Relaxed structures: InAlAsBi

One point defect at a time was put into InAlAsBi: In-on-Al antisite; Bi-on-Al antisite. The perfect cell has 32 atoms. Its lattice was held, and the atoms relaxed.

A neutral In-on-Al antisite in InAlAsBi (Pmm2), 32-atom cell, relaxed in PBEsol (VASP):
{"group": "Fmm2", "cell": {"a": 17.369, "b": 17.65, "c": 12.445}, "sites": [["Al", "4a", 0, 0, 0.4888], ["Al", "8b", 0.25, 0.25, 0.4887], ["Al", "8c", 0, 0.2474, 0.4871], ["Al", "8d", 0.2477, 0, 0.4865], ["As", "8d", 0.1235, 0, 0.3834], ["As", "8d", 0.1312, 0, 0.8782], ["As", "16e", 0.1256, 0.2496, 0.8846], ["Bi", "8c", 0, 0.124, 0.6164], ["Bi", "8c", 0, 0.1324, 0.1212], ["Bi", "16e", 0.2491, 0.1247, 0.1135], ["In", "4a", 0, 0, 0.9923], ["In", "16e", 0.1262, 0.1256, 0.2646], ["In", "16e", 0.1267, 0.1259, 0.7613]]}

A neutral Bi-on-Al antisite in InAlAsBi (Pmm2), 32-atom cell, relaxed in PBEsol (VASP):
{"group": "Fmm2", "cell": {"a": 17.369, "b": 17.65, "c": 12.445}, "sites": [["Al", "4a", 0, 0, 0.4936], ["Al", "8b", 0.25, 0.25, 0.4875], ["Al", "8c", 0, 0.2459, 0.4883], ["Al", "8d", 0.2379, 0, 0.488], ["As", "8d", 0.118, 0, 0.3835], ["As", "8d", 0.1491, 0, 0.8737], ["As", "16e", 0.1252, 0.249, 0.3852], ["Bi", "4a", 0, 0, 0.9736], ["Bi", "8c", 0, 0.1239, 0.6228], ["Bi", "8c", 0, 0.1329, 0.1226], ["Bi", "16e", 0.2488, 0.1253, 0.1119], ["In", "16e", 0.1272, 0.1245, 0.2648], ["In", "16e", 0.13, 0.1267, 0.7631]]}
